Relaxed structures: ZrTiSiGe

Hydrostatic pressure was applied to ZrTiSiGe. The atoms and the lattice relaxed at each pressure.

ZrTiSiGe (Pm), unstable to distortion according to a learned potential, relaxed in PBEsol:
{"group": "Pm", "cell": {"a": 2.964, "b": 3.769, "c": 5.983, "beta": 100.38}, "sites": [["Ge", "1b", 0.0099, 0.5, 0.473], ["Si", "1b", 0.9936, 0.5, 0.0254], ["Ti", "1a", 0.4883, 0, 0.2455], ["Zr", "1a", 0.5081, 0, 0.7562]]}

ZrTiSiGe (Pm), at 4 GPa, relaxed in PBEsol:
{"group": "Pm", "cell": {"a": 2.918, "b": 3.752, "c": 5.903, "beta": 99.62}, "sites": [["Ge", "1b", 0.0094, 0.5, 0.4736], ["Si", "1b", 0.9931, 0.5, 0.0253], ["Ti", "1a", 0.4873, 0, 0.2453], ["Zr", "1a", 0.5102, 0, 0.7558]]}

ZrTiSiGe (Pm), at 8 GPa, relaxed in PBEsol:
{"group": "Pm", "cell": {"a": 2.88, "b": 3.735, "c": 5.837, "beta": 99.03}, "sites": [["Ge", "1b", 0.0085, 0.5, 0.474], ["Si", "1b", 0.9935, 0.5, 0.025], ["Ti", "1a", 0.4864, 0, 0.2454], ["Zr", "1a", 0.5116, 0, 0.7556]]}

ZrTiSiGe (Pm), at 12 GPa, relaxed in PBEsol:
{"group": "Pm", "cell": {"a": 2.848, "b": 3.716, "c": 5.781, "beta": 98.55}, "sites": [["Ge", "1b", 0.0077, 0.5, 0.4744], ["Si", "1b", 0.9937, 0.5, 0.0248], ["Ti", "1a", 0.4857, 0, 0.2454], ["Zr", "1a", 0.5129, 0, 0.7554]]}
